Relaxed structures: Sc8C4S2TeSe

In Sc8C4S2TeSe, every Sc atom was replaced by Ga or In. Each began in the structure of Sc8C4S2TeSe, and the atoms and the lattice relaxed within its symmetry.

Sc8C4S2TeSe (Imm2), relaxed in PBEsol:
{"group": "Imm2", "cell": {"a": 3.445, "b": 24.55, "c": 5.975}, "sites": [["C", "4d", 0, 0.1302, 0.3344], ["C", "4d", 0, 0.3704, 0.3321], ["S", "4d", 0, 0.2503, 0.6666], ["Sc", "4d", 0, 0.0813, 0.6599], ["Sc", "4d", 0, 0.1796, 0.9973], ["Sc", "4d", 0, 0.3196, 0.0023], ["Sc", "4d", 0, 0.4168, 0.6729], ["Se", "2b", 0, 0.5, 0.0004], ["Te", "2a", 0, 0, 0.0017]]}

Ga8C4S2TeSe (Imm2), unstable to distortion according to a learned potential, relaxed in PBEsol:
{"group": "Imm2", "cell": {"a": 3.284, "b": 24.199, "c": 5.7}, "sites": [["C", "4d", 0, 0.1314, 0.6678], ["C", "4d", 0, 0.3675, 0.6758], ["Ga", "4d", 0, 0.0893, 0.3444], ["Ga", "4d", 0, 0.1804, 0.0174], ["Ga", "4d", 0, 0.3201, 0.0043], ["Ga", "4d", 0, 0.4044, 0.341], ["S", "4d", 0, 0.2514, 0.3508], ["Se", "2b", 0, 0.5, 0.9305], ["Te", "2a", 0, 0, 0.9333]]}

In8C4S2TeSe (Imm2), unstable to distortion according to a learned potential, relaxed in r2SCAN:
{"group": "Imm2", "cell": {"a": 3.612, "b": 25.361, "c": 6.301}, "sites": [["C", "4d", 0, 0.1301, 0.3373], ["C", "4d", 0, 0.3696, 0.3296], ["In", "4d", 0, 0.0811, 0.6585], ["In", "4d", 0, 0.1771, 0.9948], ["In", "4d", 0, 0.3209, 0.0044], ["In", "4d", 0, 0.4153, 0.6756], ["S", "4d", 0, 0.2521, 0.6652], ["Se", "2b", 0, 0.5, 0.9995], ["Te", "2a", 0, 0, 0.003]]}

Ga8C4S2TeSe (Imm2), held on the lattice of Sc8C4S2TeSe, relaxed in PBEsol:
{"group": "Imm2", "cell": {"a": 3.445, "b": 24.551, "c": 5.975}, "sites": [["C", "4d", 0, 0.1193, 0.6284], ["C", "4d", 0, 0.3486, 0.6276], ["Ga", "4d", 0, 0.0598, 0.4145], ["Ga", "4d", 0, 0.1915, 0.0374], ["Ga", "4d", 0, 0.3415, 0.9652], ["Ga", "4d", 0, 0.3954, 0.352], ["S", "4d", 0, 0.2716, 0.2271], ["Se", "2b", 0, 0.5, 0.1067], ["Te", "2a", 0, 0, 0.0557]]}

Ga8C4S2TeSe (Imm2), held on the lattice of Sc8C4S2TeSe, relaxed in r2SCAN:
{"group": "Imm2", "cell": {"a": 3.492, "b": 24.672, "c": 6.061}, "sites": [["C", "4d", 0, 0.1196, 0.6191], ["C", "4d", 0, 0.3461, 0.614], ["Ga", "4d", 0, 0.0549, 0.4489], ["Ga", "4d", 0, 0.1927, 0.0348], ["Ga", "4d", 0, 0.343, 0.9465], ["Ga", "4d", 0, 0.3905, 0.3413], ["S", "4d", 0, 0.2734, 0.2005], ["Se", "2b", 0, 0.5, 0.1582], ["Te", "2a", 0, 0, 0.0983]]}
